Relaxed structures: Si7C4Ge3

Hydrostatic pressure was applied to Si7C4Ge3. The atoms and the lattice relaxed at each pressure.

Si7C4Ge3 (R3m), unstable to distortion according to a learned potential, relaxed in rev-vdW-DF2 (VASP):
{"group": "R3m", "cell": {"a": 3.049, "c": 75.011}, "sites": [["C", "3a", 0, 0, 0.1298], ["C", "3a", 0, 0, 0.2876], ["C", "3a", 0, 0, 0.4293], ["C", "3a", 0, 0, 0.7289], ["Ge", "3a", 0, 0, 0.5672], ["Ge", "3a", 0, 0, 0.8378], ["Ge", "3a", 0, 0, 0.9967], ["Si", "3a", 0, 0, 0.1042], ["Si", "3a", 0, 0, 0.2625], ["Si", "3a", 0, 0, 0.4038], ["Si", "3a", 0, 0, 0.531], ["Si", "3a", 0, 0, 0.7033], ["Si", "3a", 0, 0, 0.8046], ["Si", "3a", 0, 0, 0.9632]]}

Si7C4Ge3 (R3m), unstable to distortion according to a learned potential, relaxed in LDA (CP2K):
{"group": "R3m", "cell": {"a": 3.003, "c": 73.587}, "sites": [["C", "3a", 0, 0, 0.1299], ["C", "3a", 0, 0, 0.2879], ["C", "3a", 0, 0, 0.4291], ["C", "3a", 0, 0, 0.7285], ["Ge", "3a", 0, 0, 0.5671], ["Ge", "3a", 0, 0, 0.838], ["Ge", "3a", 0, 0, 0.997], ["Si", "3a", 0, 0, 0.1042], ["Si", "3a", 0, 0, 0.2625], ["Si", "3a", 0, 0, 0.4035], ["Si", "3a", 0, 0, 0.5314], ["Si", "3a", 0, 0, 0.7027], ["Si", "3a", 0, 0, 0.8048], ["Si", "3a", 0, 0, 0.9634]]}

Si7C4Ge3 (R3m), at 1.5 GPa, relaxed in rev-vdW-DF2 (VASP):
{"group": "R3m", "cell": {"a": 3.035, "c": 74.511}, "sites": [["C", "3a", 0, 0, 0.1298], ["C", "3a", 0, 0, 0.2879], ["C", "3a", 0, 0, 0.4292], ["C", "3a", 0, 0, 0.7286], ["Ge", "3a", 0, 0, 0.5671], ["Ge", "3a", 0, 0, 0.8379], ["Ge", "3a", 0, 0, 0.9971], ["Si", "3a", 0, 0, 0.1041], ["Si", "3a", 0, 0, 0.2626], ["Si", "3a", 0, 0, 0.4035], ["Si", "3a", 0, 0, 0.5312], ["Si", "3a", 0, 0, 0.7028], ["Si", "3a", 0, 0, 0.8047], ["Si", "3a", 0, 0, 0.9635]]}

Si7C4Ge3 (R3m), at 1.5 GPa, relaxed in LDA (CP2K):
{"group": "R3m", "cell": {"a": 2.991, "c": 73.173}, "sites": [["C", "3a", 0, 0, 0.2718], ["C", "3a", 0, 0, 0.571], ["C", "3a", 0, 0, 0.712], ["C", "3a", 0, 0, 0.8701], ["Ge", "3a", 0, 0, 0.0027], ["Ge", "3a", 0, 0, 0.1619], ["Ge", "3a", 0, 0, 0.4329], ["Si", "3a", 0, 0, 0.0364], ["Si", "3a", 0, 0, 0.1951], ["Si", "3a", 0, 0, 0.2977], ["Si", "3a", 0, 0, 0.4684], ["Si", "3a", 0, 0, 0.5967], ["Si", "3a", 0, 0, 0.7374], ["Si", "3a", 0, 0, 0.8959]]}

Si7C4Ge3 (R3m), at 3 GPa, relaxed in rev-vdW-DF2 (VASP):
{"group": "R3m", "cell": {"a": 3.023, "c": 74.07}, "sites": [["C", "3a", 0, 0, 0.1298], ["C", "3a", 0, 0, 0.288], ["C", "3a", 0, 0, 0.429], ["C", "3a", 0, 0, 0.7283], ["Ge", "3a", 0, 0, 0.5671], ["Ge", "3a", 0, 0, 0.838], ["Ge", "3a", 0, 0, 0.9974], ["Si", "3a", 0, 0, 0.1041], ["Si", "3a", 0, 0, 0.2627], ["Si", "3a", 0, 0, 0.4033], ["Si", "3a", 0, 0, 0.5314], ["Si", "3a", 0, 0, 0.7025], ["Si", "3a", 0, 0, 0.8048], ["Si", "3a", 0, 0, 0.9637]]}

Si7C4Ge3 (R3m), at 3 GPa, relaxed in LDA (CP2K):
{"group": "R3m", "cell": {"a": 2.98, "c": 72.809}, "sites": [["C", "3a", 0, 0, 0.1299], ["C", "3a", 0, 0, 0.2882], ["C", "3a", 0, 0, 0.4289], ["C", "3a", 0, 0, 0.728], ["Ge", "3a", 0, 0, 0.5671], ["Ge", "3a", 0, 0, 0.8381], ["Ge", "3a", 0, 0, 0.9975], ["Si", "3a", 0, 0, 0.1041], ["Si", "3a", 0, 0, 0.2626], ["Si", "3a", 0, 0, 0.4031], ["Si", "3a", 0, 0, 0.5317], ["Si", "3a", 0, 0, 0.7021], ["Si", "3a", 0, 0, 0.8049], ["Si", "3a", 0, 0, 0.9637]]}

Si7C4Ge3 (R3m), at 6 GPa, relaxed in rev-vdW-DF2 (VASP):
{"group": "R3m", "cell": {"a": 2.999, "c": 73.335}, "sites": [["C", "3a", 0, 0, 0.1298], ["C", "3a", 0, 0, 0.2883], ["C", "3a", 0, 0, 0.4288], ["C", "3a", 0, 0, 0.7278], ["Ge", "3a", 0, 0, 0.5671], ["Ge", "3a", 0, 0, 0.8381], ["Ge", "3a", 0, 0, 0.9977], ["Si", "3a", 0, 0, 0.104], ["Si", "3a", 0, 0, 0.2627], ["Si", "3a", 0, 0, 0.403], ["Si", "3a", 0, 0, 0.5317], ["Si", "3a", 0, 0, 0.7019], ["Si", "3a", 0, 0, 0.8049], ["Si", "3a", 0, 0, 0.9639]]}

Si7C4Ge3 (R3m), at 6 GPa, relaxed in LDA (CP2K):
{"group": "R3m", "cell": {"a": 2.958, "c": 72.133}, "sites": [["C", "3a", 0, 0, 0.2725], ["C", "3a", 0, 0, 0.5713], ["C", "3a", 0, 0, 0.7116], ["C", "3a", 0, 0, 0.8701], ["Ge", "3a", 0, 0, 0.0021], ["Ge", "3a", 0, 0, 0.1617], ["Ge", "3a", 0, 0, 0.4328], ["Si", "3a", 0, 0, 0.036], ["Si", "3a", 0, 0, 0.1949], ["Si", "3a", 0, 0, 0.2985], ["Si", "3a", 0, 0, 0.468], ["Si", "3a", 0, 0, 0.5972], ["Si", "3a", 0, 0, 0.7373], ["Si", "3a", 0, 0, 0.896]]}
